Relaxed structures: La3Pt9ZnB2

In La3Pt9ZnB2, one B atom in 4 was replaced by C or Cl. All runs used one cell of 30 atoms, in which the atoms and the lattice relaxed.

La3Pt9ZnB2 (P-3m1), relaxed in r2SCAN:
{"group": "P-3m1", "cell": {"a": 5.795, "c": 9.354}, "sites": [["B", "2d", "1/3", "2/3", 0.8485], ["La", "1a", 0, 0, 0], ["La", "2d", "1/3", "2/3", 0.3814], ["Pt", "3e", 0, 0.5, 0], ["Pt", "6i", 0.1654, 0.3308, 0.7117], ["Zn", "1b", 0, 0, 0.5]]}

La3Pt9ZnB2 (P-3m1), relaxed in PBEsol:
{"group": "P-3m1", "cell": {"a": 5.754, "c": 9.265}, "sites": [["B", "2d", "1/3", "2/3", 0.849], ["La", "1a", 0, 0, 0], ["La", "2d", "1/3", "2/3", 0.3819], ["Pt", "3e", 0, 0.5, 0], ["Pt", "6i", 0.1651, 0.3301, 0.7126], ["Zn", "1b", 0, 0, 0.5]]}

La3Pt9ZnB2 (P-3m1), relaxed in HSE06:
{"group": "P-3m1", "cell": {"a": 5.791, "c": 9.334}, "sites": [["B", "2d", "1/3", "2/3", 0.8493], ["La", "1a", 0, 0, 0], ["La", "2d", "1/3", "2/3", 0.377], ["Pt", "3e", 0, 0.5, 0], ["Pt", "6i", 0.1657, 0.3313, 0.7143], ["Zn", "1b", 0, 0, 0.5]]}

C substituting for B in La3Pt9ZnB2 (P-3m1), 1 in 4, relaxed in r2SCAN:
30
Lattice="5.7911 0 0 -2.8955 5.0152 0 0 0 18.7113" pbc="T T T"
La 0 0 0.031
B 2.896 1.672 1.424
Pt 1.437 0.83 2.716
Pt 4.354 0.83 2.716
Pt 2.896 3.356 2.716
La 0 3.343 3.577
Zn 0 0 4.714
La 2.896 1.672 5.725
Pt 0 1.646 6.706
Pt -1.47 4.192 6.706
Pt 1.47 4.192 6.706
C 0 3.343 7.918
Pt 2.896 0.058 9.161
Pt 1.498 2.479 9.161
Pt 4.293 2.479 9.161
La 0 0 9.523
B 2.896 1.672 10.71
Pt 1.461 0.844 12.088
Pt 4.33 0.844 12.088
Pt 2.896 3.328 12.088
La 0 3.343 13.026
Zn 0 0 14.051
La 2.896 1.672 15.204
Pt 0 1.657 16.026
Pt -1.46 4.186 16.026
Pt 1.46 4.186 16.026
B 0 3.343 17.306
Pt 2.896 0.011 18.694
Pt 1.458 2.502 18.694
Pt 4.334 2.502 18.694

C substituting for B in La3Pt9ZnB2 (P-3m1), 1 in 4, relaxed in PBEsol:
30
Lattice="5.7478 0 0 -2.8739 4.9778 0 0 0 18.5359" pbc="T T T"
La 0 0 0.02
Pt 2.874 0.005 0
Pt 1.441 2.487 0
Pt 4.307 2.487 0
B 2.874 1.659 1.408
Pt 1.422 0.821 2.681
Pt 4.326 0.821 2.681
Pt 2.874 3.336 2.681
La 0 3.319 3.534
Zn 0 0 4.67
La 2.874 1.659 5.653
Pt 0 1.635 6.652
Pt -1.458 4.16 6.652
Pt 1.458 4.16 6.652
C 0 3.319 7.85
Pt 2.874 0.047 9.096
Pt 1.478 2.465 9.096
Pt 4.27 2.465 9.096
La 0 0 9.411
B 2.874 1.659 10.611
Pt 1.444 0.834 11.96
Pt 4.304 0.834 11.96
Pt 2.874 3.31 11.96
La 0 3.319 12.9
Zn 0 0 13.915
La 2.874 1.659 15.034
Pt 0 1.643 15.882
Pt -1.451 4.156 15.882
Pt 1.451 4.156 15.882
B 0 3.319 17.149

C substituting for B in La3Pt9ZnB2 (P-3m1), 1 in 4, relaxed in HSE06:
30
Lattice="5.7883 0 0 -2.8941 5.0128 0 0 0 18.6319" pbc="T T T"
La 0 0 0.021
B 2.894 1.671 1.41
Pt 1.438 0.83 2.678
Pt 4.35 0.83 2.678
Pt 2.894 3.352 2.678
La 0 3.342 3.511
Zn 0 0 4.695
La 2.894 1.671 5.738
Pt 0 1.654 6.704
Pt -1.462 4.186 6.704
Pt 1.462 4.186 6.704
C 0 3.342 7.888
Pt 2.894 0.038 9.168
Pt 1.48 2.487 9.168
Pt 4.308 2.487 9.168
La 0 0 9.435
B 2.894 1.671 10.662
Pt 1.456 0.841 11.995
Pt 4.332 0.841 11.995
Pt 2.894 3.332 11.995
La 0 3.342 12.93
Zn 0 0 13.982
La 2.894 1.671 15.165
Pt 0 1.66 15.976
Pt -1.457 4.183 15.976
Pt 1.457 4.183 15.976
B 0 3.342 17.237
Pt 2.894 0.006 18.625
Pt 1.452 2.503 18.625
Pt 4.336 2.503 18.625

Cl substituting for B in La3Pt9ZnB2 (P-3m1), 1 in 4, relaxed in r2SCAN:
30
Lattice="5.6915 0 0 -2.8457 4.9289 0 0 0 20.6369" pbc="T T T"
B 2.846 1.643 1.351
Pt 1.402 0.809 2.644
Pt 4.29 0.809 2.644
Pt 2.846 3.311 2.644
La 0 3.286 3.614
Zn 0 0 4.683
La 2.846 1.643 5.606
Pt 0 1.68 6.564
Pt -1.391 4.089 6.564
Pt 1.391 4.089 6.564
Cl 0 3.286 8.998
La 0 0 9.867
Pt -1.384 2.487 11.236
Pt 1.384 2.487 11.236
Pt 0 4.884 11.236
B 2.846 1.643 12.42
Pt 1.384 0.799 13.738
Pt 4.307 0.799 13.738
Pt 2.846 3.33 13.738
La 0 3.286 14.627
Zn 0 0 15.754
La 2.846 1.643 16.688
Pt 0 1.635 17.76
Pt -1.429 4.111 17.76
Pt 1.429 4.111 17.76
B 0 3.286 19.088
La 0 0 20.463
Pt -1.4 2.478 20.614
Pt 1.4 2.478 20.614
Pt 0 4.903 20.614

Cl substituting for B in La3Pt9ZnB2 (P-3m1), 1 in 4, relaxed in PBEsol:
30
Lattice="5.6544 0 0 -2.8272 4.8969 0 0 0 20.2812" pbc="T T T"
B 2.827 1.632 1.343
Pt 1.391 0.803 2.622
Pt 4.264 0.803 2.622
Pt 2.827 3.291 2.622
La 0 3.265 3.593
Zn 0 0 4.646
La 2.827 1.632 5.547
Pt 0 1.665 6.524
Pt -1.385 4.064 6.524
Pt 1.385 4.064 6.524
Cl 0 3.265 8.812
La 0 0 9.64
Pt -1.37 2.474 10.987
Pt 1.37 2.474 10.987
Pt 0 4.846 10.987
B 2.827 1.632 12.167
Pt 1.372 0.792 13.455
Pt 4.282 0.792 13.455
Pt 2.827 3.312 13.455
La 0 3.265 14.36
Zn 0 0 15.463
La 2.827 1.632 16.378
Pt 0 1.621 17.458
Pt -1.423 4.086 17.458
Pt 1.423 4.086 17.458
B 0 3.265 18.769
La 0 0 20.135
Pt -1.393 2.46 20.263
Pt 1.393 2.46 20.263
Pt 0 4.873 20.263

Cl substituting for B in La3Pt9ZnB2 (P-3m1), 1 in 4, relaxed in HSE06:
30
Lattice="5.6998 0 0 -2.8499 4.9362 0 0 0 20.4857" pbc="T T T"
B 2.85 1.645 1.333
Pt 1.408 0.813 2.606
Pt 4.291 0.813 2.606
Pt 2.85 3.31 2.606
La 0 3.291 3.537
Zn 0 0 4.643
La 2.85 1.645 5.58
Pt 0 1.685 6.528
Pt -1.391 4.094 6.528
Pt 1.391 4.094 6.528
Cl 0 3.291 8.983
La 0 0 9.841
Pt -1.393 2.487 11.138
Pt 1.393 2.487 11.138
Pt 0 4.899 11.138
B 2.85 1.645 12.323
Pt 1.386 0.8 13.62
Pt 4.313 0.8 13.62
Pt 2.85 3.335 13.62
La 0 3.291 14.444
Zn 0 0 15.647
La 2.85 1.645 16.583
Pt 0 1.638 17.667
Pt -1.432 4.117 17.667
Pt 1.432 4.117 17.667
B 0 3.291 18.958
La 0 0 20.335
Pt -1.404 2.48 20.458
Pt 1.404 2.48 20.458
Pt 0 4.912 20.458
